Relaxed structures: Mg3Cd3S5Se

Shear strain was applied to Mg3Cd3S5Se between [1-100] and [11-20]. The strain is the decrease of the right angle between them, in hundredths of a radian. Indices refer to the conventional cell of the ordered crystal (P3m1). Only the atoms relaxed in the strained cells.

Mg3Cd3S5Se (P3m1), +2.25% shear strain between [1-100] and [11-20], relaxed in PBE (VASP):
12
Lattice="3.6242 2.1194 0 -3.5774 2.0384 0 0 0 20.193" pbc="T T T"
S -1.176 2.041 2.391
Cd 1.224 2.092 3.268
S 1.223 2.116 5.843
Cd -1.177 2.065 6.716
S -1.176 2.042 9.292
Cd 1.224 2.094 10.173
S 1.223 2.116 12.747
Mg -1.177 2.069 13.446
Se -1.176 2.041 16.045
Mg 1.224 2.092 16.943
S 1.223 2.112 19.405
Mg -1.177 2.065 20.115

Mg3Cd3S5Se (P3m1), +4.5% shear strain between [1-100] and [11-20], relaxed in PBE (VASP):
12
Lattice="3.6475 2.1599 0 -3.554 1.9979 0 0 0 20.193" pbc="T T T"
S -1.152 2.003 2.391
Cd 1.248 2.106 3.268
S 1.245 2.154 5.843
Cd -1.155 2.051 6.717
S -1.152 2.005 9.292
Cd 1.248 2.107 10.173
S 1.245 2.154 12.747
Mg -1.154 2.06 13.447
Se -1.152 2.005 16.044
Mg 1.247 2.106 16.943
S 1.245 2.145 19.404
Mg -1.154 2.051 20.115

Mg3Cd3S5Se (P3m1), +6.75% shear strain between [1-100] and [11-20], relaxed in PBE (VASP):
12
Lattice="3.6709 2.2004 0 -3.5306 1.9574 0 0 0 20.193" pbc="T T T"
S -1.125 1.963 2.39
Cd 1.274 2.118 3.269
S 1.265 2.192 5.842
Cd -1.134 2.038 6.717
S -1.126 1.97 9.292
Cd 1.273 2.124 10.173
S 1.265 2.193 12.746
Mg -1.132 2.052 13.447
Se -1.125 1.966 16.045
Mg 1.272 2.118 16.943
S 1.266 2.177 19.404
Mg -1.131 2.035 20.115
